Relaxed structures: KAuF4

In KAuF4, one F atom in 16 was replaced by O, Cl or Se. All runs used one cell of 24 atoms, in which the atoms and the lattice relaxed.

O substituting for F in KAuF4 (I4/mcm), 1 in 16, spin-polarized, relaxed in PBE (Quantum ESPRESSO):
24
Lattice="-3.1415 3.1257 5.7419 3.1257 -3.1415 5.7419 6.2038 6.2038 -0.0167" pbc="T T T"
F 0.975 2.139 1.353
F 5.221 4.065 1.39
K 3.073 3.11 2.884
K 6.168 6.217 2.855
F 2.112 0.948 4.336
F -0.986 2.147 4.319
F 7.187 4.053 4.326
F 5.215 2.081 4.353
F 0.987 4.121 4.39
F 4.084 5.243 4.388
Au 3.107 -0.027 5.716
Au 6.21 3.076 5.715
Au -0.036 3.098 5.757
Au 3.084 6.218 5.761
F 2.132 0.967 7.095
O -1.009 2.125 7.062
F 5.235 2.101 7.107
F 0.954 4.088 7.139
F 7.204 4.071 7.08
F 4.057 5.213 7.132
K 3.102 3.065 8.626
K 6.209 6.16 8.597
F 0.94 2.104 10.078
F 5.235 4.076 10.13

Cl substituting for F in KAuF4 (I4/mcm), 1 in 16, relaxed in PBE (Quantum ESPRESSO):
24
Lattice="-3.2417 3.0933 5.789 3.0933 -3.2417 5.789 6.3463 6.3463 -0.159" pbc="T T T"
F 0.954 2.151 1.334
F 5.28 4.093 1.339
K 3.117 3.111 2.797
K 6.136 6.321 2.901
F -0.849 2.319 4.116
F 5.273 2.106 4.28
F 7.246 4.078 4.317
F 1.121 4.289 4.251
F 2.115 0.928 4.37
F 4.088 5.279 4.373
Au 0.075 3.243 5.578
Au 3.085 -0.083 5.748
Au 6.244 3.076 5.677
Au 3.054 6.221 5.752
Cl -1.129 2.038 7.05
F 5.245 2.078 7.036
F 1.016 4.183 7.017
F 2.077 0.88 7.123
F 7.212 4.044 7.082
F 4.019 5.205 7.128
K 3.037 3.043 8.586
K 6.246 6.062 8.69
F 0.854 2.041 10.159
F 5.205 4.014 10.162

Se substituting for F in KAuF4 (I4/mcm), 1 in 16, spin-polarized, relaxed in PBE (Quantum ESPRESSO):
24
Lattice="-3.3678 3.0869 5.7847 3.0869 -3.3678 5.7847 6.3449 6.3449 -0.2993" pbc="T T T"
F 0.958 2.221 1.168
F 5.247 4.01 1.319
K 3.021 3.087 2.753
K 6.005 6.291 2.824
F -0.869 2.359 3.994
F 2.063 0.803 4.183
F 5.222 1.995 4.189
F 7.191 3.964 4.186
F 1.143 4.37 4.258
F 4.05 5.299 4.37
Au 0.005 3.232 5.534
Au 3.058 -0.169 5.577
Au 6.203 2.976 5.568
Au 2.966 6.193 5.74
F 2.08 0.818 6.953
Se -1.313 1.914 6.986
F 5.224 1.997 6.953
F 7.179 3.952 6.96
F 0.891 4.118 7.054
F 3.87 5.107 7.103
K 2.947 2.88 8.538
K 6.151 5.864 8.608
F 0.662 1.923 9.967
F 5.158 3.909 10.154
